Crystal record: MgHf4InN2 (P-6m2)

This crystal was built from MgTi4InN2 (P-6m2) by replacing Ti by Hf.

r2SCAN: meta-GGA DFT (our DFT code), gave the structure
PBEsol: plane-wave DFT (our DFT code), relaxed for itself

Computing times, on virtual CPUs of a shared AMD EPYC server
Method | k-points | One run
r2SCAN (our DFT code) | 14×14×3 | 64 s on 1 CPU
PBEsol (our DFT code) | 14×14×3 | 64 s on 1 CPU
MS-B86bl (VASP) | 14×14×3 | not given
r2SCAN+SOC (our DFT code) | 14×14×3 | 1.7 min on 2 CPUs
HSE06 (our DFT code) | 11×11×3 | 53 s on 8 CPUs
One run is the wall time to compute the 8-atom cell from scratch, at fixed geometry with those k-points, plus any analysis of its bands, orbitals and charges, which differs between methods.

The resistivity is only the part that phonons cause in a perfect, ordered crystal, by the Boltzmann equation with harmonic phonons and no thermal expansion. In tests, half of 74 compounds measured 1.1 to 2 times r2SCAN's value, or 1.2 to 2.1 times PBEsol's, in part from their defects. A quarter measured more, carbides often several times as much, and a few about a third less than was computed. Spin-orbit coupling is left out, and can matter with Hf: in tests with Ta, W, Re, Ir and Pt, leaving it out put the resistivity 4 to 36% low. The mean over directions is the inverse of the mean conductivity, and is near a polycrystal's value.

The crystal is hexagonal (P-6m2). Its primitive cell in POSCAR format:
MgHf4InN2
1.0
3.2338 0 0
-1.6169 2.8005 0
0 0 15.0008
N Mg Hf In
2 1 4 1
Direct
0.6667 0.3333 0.2539
0.6667 0.3333 0.7461
0 0 0
0 0 0.3366
0 0 0.6634
0.3333 0.6667 0.1715
0.3333 0.6667 0.8285
0.3333 0.6667 0.5

At 0 K, r2SCAN finds no imaginary vibration in a supercell of 400 atoms.

Property | r2SCAN | PBEsol
Formation energy (eV/atom) | −1.036 | −1.033
Volume per atom (Å³) | 16.98 | 16.68
Resistivity from phonons at 300 K (mean over directions), in μΩ cm | 49.4 | 46.2
Bulk modulus (GPa) | n/a | 135

It has no band gap in r2SCAN, and the states at the Fermi level are mainly Hf d. It has none in HSE06 either.